Relaxed structures: BaZrTe6

Biaxial strain was applied to BaZrTe6 in the (001) plane. Positive strain is tensile. Indices refer to the conventional cell of the ordered crystal (Amm2). The atoms and the rest of the lattice relaxed, so that the only stress is the imposed one.

BaZrTe6 (Amm2), -0.75% biaxial strain in the (001) plane, relaxed in PBE+D3(BJ) (GPAW):
{"group": "Amm2", "cell": {"a": 4.268, "b": 4.282, "c": 26.138}, "sites": [["Ba", "2a", 0, 0, 0.8323], ["Te", "2a", 0, 0, 0.0753], ["Te", "2a", 0, 0, 0.4416], ["Te", "2a", 0, 0, 0.6976], ["Te", "2b", 0.5, 0, 0.2733], ["Te", "2b", 0.5, 0, 0.5756], ["Te", "2b", 0.5, 0, 0.9434], ["Zr", "2b", 0.5, 0, 0.161]]}

BaZrTe6 (Amm2), +0.75% biaxial strain in the (001) plane, relaxed in PBE+D3(BJ) (GPAW):
{"group": "Amm2", "cell": {"a": 4.332, "b": 4.347, "c": 25.932}, "sites": [["Ba", "2a", 0, 0, 0.8319], ["Te", "2a", 0, 0, 0.0762], ["Te", "2a", 0, 0, 0.4412], ["Te", "2a", 0, 0, 0.6969], ["Te", "2b", 0.5, 0, 0.2737], ["Te", "2b", 0.5, 0, 0.5764], ["Te", "2b", 0.5, 0, 0.9429], ["Zr", "2b", 0.5, 0, 0.1608]]}

BaZrTe6 (Amm2), +1.5% biaxial strain in the (001) plane, relaxed in PBE+D3(BJ) (GPAW):
{"group": "Amm2", "cell": {"a": 4.365, "b": 4.379, "c": 25.813}, "sites": [["Ba", "2a", 0, 0, 0.8317], ["Te", "2a", 0, 0, 0.0766], ["Te", "2a", 0, 0, 0.441], ["Te", "2a", 0, 0, 0.6963], ["Te", "2b", 0.5, 0, 0.274], ["Te", "2b", 0.5, 0, 0.5769], ["Te", "2b", 0.5, 0, 0.9428], ["Zr", "2b", 0.5, 0, 0.1606]]}

BaZrTe6 (Amm2), +1.5% biaxial strain in the (001) plane, other dimensions held, relaxed in PBE+D3(BJ) (GPAW):
{"group": "Amm2", "cell": {"a": 4.365, "b": 4.379, "c": 26.042}, "sites": [["Ba", "2a", 0, 0, 0.8313], ["Te", "2a", 0, 0, 0.0773], ["Te", "2a", 0, 0, 0.4406], ["Te", "2a", 0, 0, 0.6966], ["Te", "2b", 0.5, 0, 0.2735], ["Te", "2b", 0.5, 0, 0.5775], ["Te", "2b", 0.5, 0, 0.9422], ["Zr", "2b", 0.5, 0, 0.1609]]}
